Crystal record: Fe2Pt3Ni3 (C2/m)

The starting structure is that of Ni3Fe (R-3m), with half of the Ni replaced by Pt in one ordered arrangement.

Structure relaxed by PBE in the program VASP. Relaxed separately: the machine-learned potential MACE-MPA-0.

Computing times, on virtual CPUs of a shared server
Method | k-points | One run
PBE (VASP) | 13×8×13 | 4.6 min on 16 CPUs
MACE-MPA-0 | n/a | under 1 s on 1 CPU
One run is the wall time to compute the 8-atom cell from scratch, at fixed geometry with those k-points, plus any analysis of its bands, orbitals and charges, which differs between methods.

The density of states is a broadened average over interpolated bands, and can be 20% or more from the value at the Fermi level itself. The spins were started parallel, and another order may lie lower.

Property | Method and value
Formation energy (eV/atom) | PBE gives −0.099, MACE-MPA-0 gives −0.098
Spin moment per atom (μB) | PBE gives 1.06
Volume per atom (Å³) | PBE gives 13.15, MACE-MPA-0 gives 13.26
Bulk modulus (GPa) | MACE-MPA-0 gives 207
Density of states at E_F (states/eV per atom) | PBE gives 1.06

It has no band gap in PBE, and the states at the Fermi level are mainly Ni d, Pt d and Fe d. The force field EAM has no result, as it relaxes the parent to another structure.

At 0 K, MACE-MPA-0 finds no imaginary vibration in a supercell of 64 atoms.

The crystal is monoclinic (C2/m). Its primitive cell in extended XYZ format, in Å:
8
Lattice="-2.696 0 0 0 -0.4078 4.4837 1.348 8.7007 0.0111" pbc="T T T"
Fe -1.348 4.085 3.307
Fe 0 4.208 1.188
Ni -1.348 2.088 1.648
Ni 0 -0.204 2.242
Ni 0 6.205 2.847
Pt 0 1.93 3.871
Pt -1.348 0 0
Pt -1.348 6.363 0.624